Relaxed structures: Al3NAs2

In Al3NAs2, every As atom was replaced by P or Sb. Each began in the structure of Al3NAs2, and the atoms and the lattice relaxed within its symmetry.

Al3NAs2 (I-4m2), relaxed in PW91 (SIESTA):
{"group": "I-4m2", "cell": {"a": 3.778, "c": 15.521}, "sites": [["Al", "2c", 0, 0.5, 0.25], ["Al", "4f", 0, 0.5, 0.5546], ["As", "4e", 0, 0, 0.3475], ["N", "2a", 0, 0, 0]]}

Al3NP2 (I-4m2), relaxed in LDA (ABINIT):
{"group": "I-4m2", "cell": {"a": 3.604, "c": 14.785}, "sites": [["Al", "2c", 0, 0.5, 0.25], ["Al", "4f", 0, 0.5, 0.5572], ["N", "2a", 0, 0, 0], ["P", "4e", 0, 0, 0.3462]]}

Al3NP2 (I-4m2), relaxed in r2SCAN (VASP):
{"group": "I-4m2", "cell": {"a": 3.627, "c": 15.004}, "sites": [["Al", "2c", 0, 0.5, 0.25], ["Al", "4f", 0, 0.5, 0.5586], ["N", "2a", 0, 0, 0], ["P", "4e", 0, 0, 0.3456]]}

Al3NP2 (I-4m2), relaxed in PW91 (SIESTA):
{"group": "I-4m2", "cell": {"a": 3.67, "c": 15.189}, "sites": [["Al", "2c", 0, 0.5, 0.25], ["Al", "4f", 0, 0.5, 0.5594], ["N", "2a", 0, 0, 0], ["P", "4e", 0, 0, 0.3453]]}

Al3NSb2 (I-4m2), relaxed in PBE (VASP):
{"group": "I-4m2", "cell": {"a": 3.966, "c": 16.475}, "sites": [["Al", "2c", 0, 0.5, 0.25], ["Al", "4f", 0, 0.5, 0.5414], ["N", "2a", 0, 0, 0], ["Sb", "4e", 0, 0, 0.3526]]}

Al3NSb2 (I-4m2), held on the lattice of Al3NAs2, relaxed in PBE (VASP):
{"group": "I-4m2", "cell": {"a": 3.763, "c": 15.398}, "sites": [["Al", "2c", 0, 0.5, 0.25], ["Al", "4f", 0, 0.5, 0.5323], ["N", "2a", 0, 0, 0], ["Sb", "4e", 0, 0, 0.3558]]}
